CI3F (Pnma)

This crystal was built from CBr3F (Pnma) by replacing Br by I.

Method
The geometry is from r2SCAN+D3(BJ) (our DFT code, 500 eV cutoff) under symmetry constraints. Single-point runs followed with the hybrid HSE06+D3(BJ) (our DFT code). Values from rVV10 (our DFT code) follow a separate relaxation.

Computing times, on virtual CPUs of a shared AMD EPYC server
Method | k-points | One run
r2SCAN+D3(BJ) (our DFT code) | 3×2×3 | 51 s on 2 CPUs
r2SCAN+D3(BJ) (GPAW) | 3×2×3 | not given
rVV10 (our DFT code) | 3×2×3 | 44 s on 2 CPUs
mBEEF (VASP) | 3×2×3 | not given
r2SCAN+D3(BJ)+SOC (our DFT code) | 3×2×3 | 40 s on 6 CPUs
PBEsol0 (our DFT code) | 2×1×2 | 54 s on 2 CPUs
HSE06+D3(BJ) (our DFT code) | 3×2×3 | 1.7 min on 4 CPUs
One run is the wall time to compute the 20-atom cell from scratch, at fixed geometry with those k-points, plus any analysis of its bands, orbitals and charges, which differs between methods. Semilocal runs correct the energies, forces and stresses of HSE06+D3(BJ) (our DFT code) for a coarse k-mesh, and a single run's time leaves them out.

Spin-orbit coupling is left out of the properties listed below, though the crystal holds I. The formation energy's elemental references include diamond-cubic C and the I2 molecule. The HSE06+D3(BJ) k-mesh is coarse, which can put its gap about 0.05 eV off.

Structure
data_CI3F
_symmetry_space_group_name_H-M 'Pnma'
_symmetry_Int_Tables_number 62
_cell_length_a 8.85
_cell_length_b 10.554
_cell_length_c 6.855
_cell_angle_alpha 90
_cell_angle_beta 90
_cell_angle_gamma 90
loop_
_atom_site_label
_atom_site_fract_x
_atom_site_fract_y
_atom_site_fract_z
C1 0.432 0.25 0.3963
F1 0.0755 0.25 0.0376
I1 0.2157 0.75 0.1503
I2 0.3982 0.0791 0.2259

Stability
At 0 K, rVV10 finds almost no stiffness against one strain.

Properties
Property | Method and value
Band gap (eV) | r2SCAN+D3(BJ) gives 2.03, HSE06+D3(BJ) gives 2.83, rVV10 gives 1.49
Formation energy (eV/atom) | r2SCAN+D3(BJ) gives −0.271, rVV10 gives −0.328
Volume per atom (Å³) | r2SCAN+D3(BJ) gives 32.01, rVV10 gives 30.75
Highest TO phonon at Γ (cm⁻¹) | rVV10 gives 923

In r2SCAN+D3(BJ) the gap is nearly direct; the valence edge is mainly I p; the conduction edge is mainly I p and C s. Local-orbital PBEsol+D3(BJ) in the program SIESTA disagrees on the volume per atom, giving 27.91 Å³. The hybrid PBEsol0 in our DFT code disagrees on the band gap, giving 3.55 eV.